BaCdW2O8 (I-4m2)

BaCdW2O8 was modelled from BaSrMo2O8 (I-4m2) by replacing Mo by W, then replacing Sr by Cd.

The geometry is from HSE06 (our DFT code, 420 eV cutoff) under symmetry constraints. Values from r2SCAN (our DFT code) and the machine-learned potential PET-OMAD-S follow a separate relaxation.

Computing times, on virtual CPUs of a shared AMD EPYC server
Method | k-points | One run
HSE06 (our DFT code) | 5×5×5 | 63 s on 4 CPUs
r2SCAN (our DFT code) | 5×5×5 | 57 s on 1 CPU
r2SCAN+rVV10 (our DFT code) | 5×5×5 | 32 s on 1 CPU
DSH (our DFT code) | 3×3×3 | 91 s on 1 CPU
HSE06+BSE (VASP) | 4×4×4 | not given
PET-OMAD-S | n/a | under 1 s on 1 CPU
One run is the wall time to compute the 12-atom cell from scratch, at fixed geometry with those k-points, plus any analysis of its bands, orbitals and charges, which differs between methods. One run of DSH (our DFT code) leaves out the run for its permittivity. The time of a method with +BSE in its name includes its semilocal bands and screening, but not the run whose gap it borrows.

A machine-learned potential finds that this structure, once disturbed, distorts and gains at least 48 meV per atom. Spin-orbit coupling is left out of the properties listed below, though the crystal holds W.

Property | HSE06 | r2SCAN | PET-OMAD-S
Band gap (eV) | 4.68 | 3.70 | n/a
Formation energy (eV/atom) | −2.160 | −2.328 | n/a
Volume per atom (Å³) | 17.03 | 16.88 | 16.76
Harmonic-mean electron mass (m_e) | n/a | 1.042 | n/a
Highest TO phonon at Γ (cm⁻¹) | 1015 | 998 | 976

In HSE06 the gap is indirect. The hybrid DSH in our DFT code disagrees on the band gap, giving 6.52 eV. Excitons were added by the Bethe-Salpeter equation (HSE06+BSE, in VASP), on PBEsol bands moved rigidly to the gap of HSE06. In tests, such excitons' binding energies lay up to 35% above those of published calculations. The ions are held still. In a polar crystal their screening weakens the real binding, at times severalfold if it is well under 1 eV. The equation's k-mesh and limited bands can put its refractive index 5% off, or 10% near the absorption edge. HSE06's gap is often 1 to 3 eV too narrow in a wide-gap crystal, and about 1 eV in a thin film, which puts the excitons too low by as much, and an index up to 15% too high. In HSE06+BSE, the lowest direct exciton's binding energy is 0.95 eV, the lowest bright exciton's energy is 3.81 eV and the mean refractive index at 589 nm is 1.94. The binding energy counts from the smallest direct gap, and that exciton is dark or weak.

At 0 K, HSE06 finds it unstable, with imaginary vibration at the zone centre (down to 115i cm⁻¹).

The crystal is tetragonal (I-4m2). Its primitive cell in extended XYZ format, in Å:
12
Lattice="-3.8286 3.8286 3.4852 3.8286 -3.8286 3.4852 3.8286 3.8286 -3.4852" pbc="T T T"
O 0 1.44 4.533
O 1.44 0 2.438
O 3.829 2.389 1.047
O 2.389 3.829 -1.047
O 0 2.459 0.63
O -1.369 3.829 2.856
O 0 5.198 0.63
O 1.369 3.829 2.856
Cd 3.829 0 1.743
W 0 0 3.485
W 0 3.829 1.743
Ba 0 0 0

Ba has 8 O at 2.54 to 2.83 Å; Cd has 8 O at 2.49 to 2.74 Å; W has 4 O at 1.76 to 1.78 Å.